Sr2FeMoO6 (P4/mmm)

Sr2FeMoO6 was modelled from Sr2FeMoO6 (I4/mmm) by rearranging the Fe and Mo atoms into a pattern of space group P4/mmm.

VASP relaxed the cell in r2SCAN, with PBE PAW potentials (O, Fe, Sr_sv, Mo_sv), a 520 eV cutoff, Gaussian smearing of 0.1 eV. A copy was also relaxed with PBEsol (GPAW).

Computing times, on virtual CPUs of a shared Intel Xeon server
Method | k-points | One run
r2SCAN (VASP) | 6×6×8 | not given
r2SCAN (GPAW) | 6×6×8 | 12 min on 8 CPUs
PBEsol (GPAW) | 6×6×8 | 4.8 min on 8 CPUs
TASK (VASP) | 6×6×8 | not given
TPSS (VASP) | 6×6×8 | not given
HSE06 (VASP) | 3×3×5 | not given
PBEsol+DMFT (w2dynamics) | 10×6×6 | not given
One run is the wall time to compute the 10-atom cell from scratch, at fixed geometry with those k-points, plus any analysis of its bands, orbitals and charges, which differs between methods. DMFT's k-points and times are for primitive cells, which can have fewer atoms, and one run covers its bands and all the iterations of its loop.

A machine-learned potential finds that this structure, once disturbed, distorts and gains at least 11 meV per atom. r2SCAN tends to overstate a metal's moments. r2SCAN often misses the gap of magnetic compounds like this one. The density of states is a broadened average over interpolated bands, and can be 20% or more from the value at the Fermi level itself. The spins were started parallel, and another order may lie lower.

Property | Method and value
Formation energy (eV/atom) | PBEsol gives −2.339
Spin moment per atom (μB) | PBEsol gives 0.33
Volume per atom (Å³) | PBEsol gives 12.05
Density of states at E_F (states/eV per atom) | PBEsol gives 0.29

TASK in the program VASP disagrees on the spin moment per atom, giving 0.53 μB. Dynamical mean-field theory (PBEsol+DMFT in w2dynamics; U = 7.2 eV and J = 0.82 eV on Fe d; U = 3.7 eV and J = 0.53 eV on Mo d; a static U of 8 eV on O p) describes the paramagnet at 600 K. Such results depend on U and J, and some true Mott insulators stay metals. The paramagnet is a metal whose carriers scatter off the localised d electrons of Fe, so no mass enhancement is given. It has unscreened d moments of up to 4.5 μB.

A sample of this composition has been made, with a cell that fits I4/m (Iranmanesh et al., 2016).

At 0 K, the machine-learned potential PET-OMat-S finds it unstable, with imaginary vibration at the zone centre (down to 539i cm⁻¹).

The crystal is tetragonal (P4/mmm). Its primitive cell in JSON:
{"lattice_angstrom": [[-2.8012, 2.8012, 3.9615], [2.8012, -2.8012, 3.9615], [2.7898, 2.7898, 0.0]], "species": ["O", "O", "O", "O", "O", "O", "Fe", "Mo", "Sr", "Sr"], "fractional": [[0.2625, 0.2625, 0.0], [0.7479, 0.7479, 0.0], [0.0052, 0.0052, 0.5], [0.5052, 0.5052, 0.5], [0.2625, 0.7479, 0.0], [0.7479, 0.2625, 0.0], [0.0052, 0.0052, 0.0], [0.5052, 0.5052, 0.0], [0.5052, 0.0052, 0.5], [0.0052, 0.5052, 0.5]]}